Crystal record: LuRh2InBi (I4mm)

This crystal was built from SmRh2InBi (I4mm; itself made from SmRh2Ge2 by substitution) by replacing Sm by Lu.

How was it computed?
We optimised the atoms and lattice with plane-wave PBEsol in VASP, keeping the symmetry. For comparison we relaxed it with the machine-learned potential PET-OMat-S.

Computing times, on virtual CPUs of a shared server
Method | k-points | One run
PBEsol (VASP) | 10×10×10 | 63 s on 4 CPUs
r2SCAN (VASP) | 10×10×10 | 3 min on 4 CPUs
PET-OMat-S | n/a | under 1 s on 1 CPU
One run is the wall time to compute the 5-atom cell from scratch, at fixed geometry with those k-points, plus any analysis of its bands, orbitals and charges, which differs between methods.

A machine-learned potential finds that this structure, once disturbed, distorts and gains at least 35 meV per atom. The density of states is a broadened average over interpolated bands, and can be 20% or more from the value at the Fermi level itself.

Where are the atoms?
data_LuRh2InBi
_symmetry_space_group_name_H-M 'I4mm'
_symmetry_Int_Tables_number 107
_cell_length_a 4.315
_cell_length_b 4.315
_cell_length_c 12.104
_cell_angle_alpha 90
_cell_angle_beta 90
_cell_angle_gamma 90
loop_
_atom_site_label
_atom_site_fract_x
_atom_site_fract_y
_atom_site_fract_z
Rh1 0 0.5 0.272
In1 0 0 0.3934
Lu1 0 0 0.9296
Bi1 0 0 0.633

What does the calculation predict?
Property | Method and value
Formation energy (eV/atom) | PBEsol gives −0.274, PET-OMat-S gives −0.303
Volume per atom (Å³) | PBEsol gives 22.54, PET-OMat-S gives 24.06
Density of states at E_F (states/eV per atom) | PBEsol gives 0.44

It has no band gap in PBEsol.

What is known of its stability?
At 0 K, PET-OMat-S finds almost no stiffness against one strain.